Relaxed structures: WMoO6

In WMoO6, every Mo atom was replaced by S or Te. Each began in the structure of WMoO6, and the atoms and the lattice relaxed within its symmetry.

WSO6 (Cmmm), unstable to distortion according to a learned potential, relaxed in PBEsol (VASP):
{"group": "Cmmm", "cell": {"a": 6.951, "b": 11.732, "c": 7.028}, "sites": [["O", "4i", 0, 0.1986, 0], ["O", "4j", 0, 0.1929, 0.5], ["O", "4l", 0, 0.5, 0.2661], ["O", "8m", 0.25, 0.25, 0.2311], ["O", "8p", 0.1937, 0.384, 0], ["O", "8q", 0.1653, 0.4035, 0.5], ["S", "2c", 0, 0.5, 0.5], ["S", "4e", 0.25, 0.25, 0], ["W", "2b", 0, 0.5, 0], ["W", "4f", 0.25, 0.25, 0.5]]}

WTeO6 (Cmmm), unstable to distortion according to a learned potential, relaxed in PBEsol (VASP):
{"group": "Cmmm", "cell": {"a": 7.335, "b": 12.718, "c": 7.599}, "sites": [["O", "4i", 0, 0.1998, 0], ["O", "4j", 0, 0.214, 0.5], ["O", "4l", 0, 0.5, 0.2484], ["O", "8m", 0.25, 0.25, 0.251], ["O", "8p", 0.1849, 0.3949, 0], ["O", "8q", 0.1867, 0.3956, 0.5], ["Te", "2c", 0, 0.5, 0.5], ["Te", "4e", 0.25, 0.25, 0], ["W", "2b", 0, 0.5, 0], ["W", "4f", 0.25, 0.25, 0.5]]}
